Tetragonal TaRu2Al from first principles

TaRu2Al was modelled from TaRu2Pt (I-4m2) by replacing Pt by Al.

The geometry is from r2SCAN (our DFT code, 500 eV cutoff) under symmetry constraints. Values from the hybrid HSE06 (our DFT code) follow a separate relaxation.

Computing times, on virtual CPUs of a shared Intel Xeon server
Method | k-points | One run
r2SCAN (our DFT code) | 12×12×12 | 1.8 min on 1 CPU
r2SCAN+rVV10 (our DFT code) | 12×12×12 | 71 s on 1 CPU
r2SCAN-L (VASP) | 12×12×12 | not given
HSE06 (our DFT code) | 10×10×10 | 69 s on 6 CPUs
One run is the wall time to compute the 4-atom cell from scratch, at fixed geometry with those k-points, plus any analysis of its bands, orbitals and charges, which differs between methods.

A machine-learned potential finds that this structure, once disturbed, distorts and gains at least 51 meV per atom. The plasma energy is the unscreened one, from the bands' slopes on the Fermi surface, which was sampled on a fine grid of its own, and not on the k-mesh. It is not the plasmon's energy, which is shifted by transitions between bands. Among metals that have been measured, Drude fits to optical data mostly come within 10% of such values for simple and noble metals. They are up to about 40% lower for transition metals and their compounds, and lower still for strongly correlated ones. The mean over directions is a root mean square. Spin-orbit coupling can matter with Ta: in tests on metals with 5d elements, it lowered the plasma energy by 5% typically and 17% at most. The product ρλ of resistivity and mean free path follows from the Fermi surface alone, which was sampled on a fine grid of its own, and not on the k-mesh. It assumes one mean free path λ for all electrons, and gives neither ρ nor λ by itself. The smaller it is, the less resistivity a thin film's or wire's surfaces add. As a guide to real films it is rough: among metals that have been measured, fits to resistivity against thickness match it for some, and are larger for most, at times tenfold. The mean over directions is a harmonic one. Spin-orbit coupling can matter with Ta: in tests on W and Pt, it raised ρλ by 10 to 25%. HSE06 tends to make a metal's bands too wide and its moments too large, so a GGA is often nearer to measurement.

data_TaRu2Al
_symmetry_space_group_name_H-M 'I-4m2'
_symmetry_Int_Tables_number 119
_cell_length_a 3.675
_cell_length_b 3.675
_cell_length_c 8.684
_cell_angle_alpha 90
_cell_angle_beta 90
_cell_angle_gamma 90
loop_
_atom_site_label
_atom_site_fract_x
_atom_site_fract_y
_atom_site_fract_z
Ru1 0 0 0.5
Ru2 0.5 0 0.25
Ta1 0 0 0
Al1 0 0.5 0.25

Method | Formation energy (eV/atom) | Volume per atom (Å³) | Drude plasma energy (mean over directions), in eV | Resistivity times mean free path, ρλ (mean over directions), in 10⁻¹⁶ Ω m²
r2SCAN | −0.443 | 14.66 | 4.50 | 12.3
HSE06 | −0.531 | 14.49 | n/a | n/a

It has no band gap in r2SCAN, and the states at the Fermi level are mainly Ru d. It has none in HSE06 either.

A sample of this composition has been made, with a cell that fits Fm-3m (Tseng et al., 2017).

At 0 K, PBEsol in our DFT code finds it unstable against strain, though PBEsol in the program VASP finds no imaginary vibration at the zone centre.